Y2CrTeO8 (Cmmm)

Y2CrTeO8 was built from In2CrTeO8 (Cmmm) by replacing In by Y.

How was it computed?
We optimised the atoms and lattice with plane-wave r2SCAN in VASP, keeping the symmetry. We then ran the hybrid HSE06 (VASP) on the result. For comparison we relaxed it with PBEsol (VASP).

Computing times, on virtual CPUs of a shared Intel Xeon server
Method | k-points | One run
r2SCAN (VASP) | 7×7×5 | not given
r2SCAN (GPAW) | 7×7×5 | 6 min on 8 CPUs
PBEsol (VASP) | 7×7×5 | not given
HSE06 (VASP) | 4×4×3 | not given
One run is the wall time to compute the 12-atom cell from scratch, at fixed geometry with those k-points, plus any analysis of its bands, orbitals and charges, which differs between methods.

Spin-orbit coupling is left out of the properties listed below, though the crystal holds Te. The spins were started parallel, and another order may lie lower.

Where are the atoms?
data_Y2CrTeO8
_symmetry_space_group_name_H-M 'Cmmm'
_symmetry_Int_Tables_number 65
_cell_length_a 6.762
_cell_length_b 7.048
_cell_length_c 6.401
_cell_angle_alpha 90
_cell_angle_beta 90
_cell_angle_gamma 90
loop_
_atom_site_label
_atom_site_fract_x
_atom_site_fract_y
_atom_site_fract_z
O1 0.2303 0 0
O2 0.22 0 0.5
O3 0 0.3239 0.262
Cr1 0 0.5 0
Y1 0 0 0.2465
Te1 0 0.5 0.5

What does the calculation predict?
Band gap (eV): r2SCAN gives 0.32, HSE06 gives 2.17, PBEsol gives 0.00
Formation energy (eV/atom): r2SCAN gives −2.496, PBEsol gives −2.324
Spin moment per atom (μB): r2SCAN gives 0.17, HSE06 gives 0.17, PBEsol gives 0.17
Volume per atom (Å³): r2SCAN gives 12.71, PBEsol gives 12.59

In r2SCAN the valence edge is mainly Cr d and O p; the conduction edge is mainly Cr d. PBEsol+DMFT in the program w2dynamics has no result, as its self-consistent loop didn't settle.

What is known of its stability?
At 0 K, the machine-learned potential PET-OMat-S finds it unstable, with imaginary vibration in a supercell of 48 atoms (down to 36i cm⁻¹).